Relaxed structures: LaAlO3

Hydrostatic pressure was applied to LaAlO3. The atoms and the lattice relaxed at each pressure.

LaAlO3 (Pm-3m), unstable to distortion according to a learned potential, relaxed in LDA (Quantum ESPRESSO):
{"group": "Pm-3m", "cell": {"a": 3.744}, "sites": [["Al", "1a", 0, 0, 0], ["La", "1b", 0.5, 0.5, 0.5], ["O", "3d", 0, 0, 0.5]]}

LaAlO3 (Pm-3m), at 3 GPa, relaxed in LDA (Quantum ESPRESSO):
{"group": "Pm-3m", "cell": {"a": 3.728}, "sites": [["Al", "1a", 0, 0, 0], ["La", "1b", 0.5, 0.5, 0.5], ["O", "3d", 0, 0, 0.5]]}

LaAlO3 (Pm-3m), at 6 GPa, relaxed in LDA (Quantum ESPRESSO):
{"group": "Pm-3m", "cell": {"a": 3.713}, "sites": [["Al", "1a", 0, 0, 0], ["La", "1b", 0.5, 0.5, 0.5], ["O", "3d", 0, 0, 0.5]]}

LaAlO3 (Pm-3m), at 9 GPa, relaxed in LDA (Quantum ESPRESSO):
{"group": "Pm-3m", "cell": {"a": 3.698}, "sites": [["Al", "1a", 0, 0, 0], ["La", "1b", 0.5, 0.5, 0.5], ["O", "3d", 0, 0, 0.5]]}

LaAlO3 (Pm-3m), at 12 GPa, relaxed in LDA (Quantum ESPRESSO):
{"group": "Pm-3m", "cell": {"a": 3.685}, "sites": [["Al", "1a", 0, 0, 0], ["La", "1b", 0.5, 0.5, 0.5], ["O", "3d", 0, 0, 0.5]]}
